Relaxed structures: RuNbN2

Hydrostatic pressure was applied to RuNbN2. The atoms and the lattice relaxed at each pressure.

RuNbN2 (P4/mmm), unstable to distortion according to a learned potential, relaxed in SCAN (VASP):
{"group": "P4/mmm", "cell": {"a": 3.115, "c": 4.305}, "sites": [["N", "1a", 0, 0, 0], ["N", "1d", 0.5, 0.5, 0.5], ["Nb", "1c", 0.5, 0.5, 0], ["Ru", "1b", 0, 0, 0.5]]}

RuNbN2 (P4/mmm), at 3 GPa, relaxed in PBE (our DFT code):
{"group": "P4/mmm", "cell": {"a": 3.096, "c": 4.304}, "sites": [["N", "1a", 0, 0, 0], ["N", "1d", 0.5, 0.5, 0.5], ["Nb", "1c", 0.5, 0.5, 0], ["Ru", "1b", 0, 0, 0.5]]}

RuNbN2 (P4/mmm), at 6 GPa, relaxed in PBE (our DFT code):
{"group": "P4/mmm", "cell": {"a": 3.086, "c": 4.292}, "sites": [["N", "1a", 0, 0, 0], ["N", "1d", 0.5, 0.5, 0.5], ["Nb", "1c", 0.5, 0.5, 0], ["Ru", "1b", 0, 0, 0.5]]}

RuNbN2 (P4/mmm), at 9 GPa, relaxed in PBE (our DFT code):
{"group": "P4/mmm", "cell": {"a": 3.076, "c": 4.281}, "sites": [["N", "1a", 0, 0, 0], ["N", "1d", 0.5, 0.5, 0.5], ["Nb", "1c", 0.5, 0.5, 0], ["Ru", "1b", 0, 0, 0.5]]}

RuNbN2 (P4/mmm), at 12 GPa, relaxed in PBE (our DFT code):
{"group": "P4/mmm", "cell": {"a": 3.067, "c": 4.27}, "sites": [["N", "1a", 0, 0, 0], ["N", "1d", 0.5, 0.5, 0.5], ["Nb", "1c", 0.5, 0.5, 0], ["Ru", "1b", 0, 0, 0.5]]}

RuNbN2 (P4/mmm), at 12 GPa, relaxed in SCAN (VASP):
{"group": "P4/mmm", "cell": {"a": 3.078, "c": 4.263}, "sites": [["N", "1a", 0, 0, 0], ["N", "1d", 0.5, 0.5, 0.5], ["Nb", "1c", 0.5, 0.5, 0], ["Ru", "1b", 0, 0, 0.5]]}
